Relaxed structures: MgTa2O6

Films of MgTa2O6 with (001) faces were cut to different thicknesses. Each has the bulk's composition, and bare surfaces. The in-plane lattice was held at the bulk's, and all atoms relaxed.

The (001) surface of MgTa2O6 (P42/mnm), 4.6 Å film, relaxed in PBEsol (GPAW):
9
Lattice="4.7332 0 0 0 4.7332 0 0 0 16.2241" pbc="T T F"
O 1.206 1.206 6.048
O 3.527 3.527 6.048
Ta 0 0 6.67
O 3.794 0.939 8.112
Mg 2.367 2.367 8.112
O 0.939 3.794 8.112
Ta 0 0 9.554
O 1.206 1.206 10.176
O 3.527 3.527 10.176
